La3In4I (I4/mcm)

La3In4I was built from La3In4Cl (I4/mcm; itself made from La3Ga4Cl by substitution) by replacing Cl by I.

We optimised the atoms and lattice with plane-wave PBEsol in VASP, keeping the symmetry. We then ran r2SCAN+D4 (VASP) on the result. For comparison we relaxed it with the machine-learned potential MACE-MPA-0.

Computing times, on virtual CPUs of a shared server
Method | k-points | One run
PBEsol (VASP) | 5×5×5 | 3.3 min on 16 CPUs
r2SCAN+D4 (VASP) | 5×5×5 | 6.1 min on 12 CPUs
MACE-MPA-0 | n/a | under 1 s on 1 CPU
One run is the wall time to compute the 16-atom cell from scratch, at fixed geometry with those k-points, plus any analysis of its bands, orbitals and charges, which differs between methods.

The density of states is a broadened average over interpolated bands, and can be 20% or more from the value at the Fermi level itself. The formation energy's elemental references include the I2 molecule.

The crystal is tetragonal (I4/mcm). Its primitive cell in POSCAR format:
La3In4I
1.0
-4.3408 -6.053 -4.3408
4.3408 -6.053 4.3408
-4.3408 6.053 4.3408
I In La
2 8 6
Direct
0 0 0
0.5 0.5 0
0.4568 0.9568 0.7909
0.3341 0.5432 0.5
0.8341 0.3341 0.7909
0.9568 0.1659 0.5
0.0432 0.8341 0.5
0.5432 0.0432 0.2091
0.6659 0.4568 0.5
0.1659 0.6659 0.2091
0.1571 0.6571 0.8142
0.6571 0.8429 0.5
0.3429 0.1571 0.5
0.25 0.25 0
0.8429 0.3429 0.1858
0.75 0.75 0

At 0 K, MACE-MPA-0 finds no imaginary vibration at the zone centre.

Property | PBEsol | MACE-MPA-0 | r2SCAN+D4
Formation energy (eV/atom) | −0.809 | −0.733 | n/a
Volume per atom (Å³) | 28.51 | 30.21 | n/a
Bulk modulus (GPa) | n/a | 51 | n/a
Density of states within 0.4 eV of E_F (states/eV per atom) | 0.50 | n/a | 0.41

It has no band gap in PBEsol, and the states at the Fermi level are mainly La d and In p.